Nb3RuN4 (P3m1)

This crystal was modelled from Nb3MoN4 (P3m1; itself made from NbN by substitution) by replacing Mo by Ru.

The geometry is from PBEsol (VASP, 520 eV cutoff) under symmetry constraints.

Computing times, on virtual CPUs of a shared server
Method | k-points | One run
PBEsol (VASP) | 14×14×3 | 2.7 min on 1 CPU
One run is the wall time to compute the 8-atom cell from scratch, at fixed geometry with those k-points, plus any analysis of its bands, orbitals and charges, which differs between methods.

The density of states is a broadened average over interpolated bands, and can be 20% or more from the value at the Fermi level itself.

{"space_group": "P3m1 (No. 156)", "abc_angstrom": [3.104, 3.104, 10.059], "angles": [90, 90, 120], "sites": [["N", "1a", 0, 0, 0.019], ["N", "1a", 0, 0, 0.4961], ["N", "1c", 0.6667, 0.3333, 0.2503], ["N", "1b", 0.3333, 0.6667, 0.7569], ["Nb", "1c", 0.6667, 0.3333, 0.8856], ["Nb", "1b", 0.3333, 0.6667, 0.3731], ["Nb", "1c", 0.6667, 0.3333, 0.6131], ["Ru", "1b", 0.3333, 0.6667, 0.1059]]}

Method | Formation energy (eV/atom) | Volume per atom (Å³) | Density of states at E_F (states/eV per atom)
PBEsol | −0.783 | 10.49 | 0.45

It has no band gap in PBEsol, and the states at the Fermi level are mainly Nb d. The machine-learned potential SevenNet-l3i5 has no result, as it relaxes the crystal to another structure.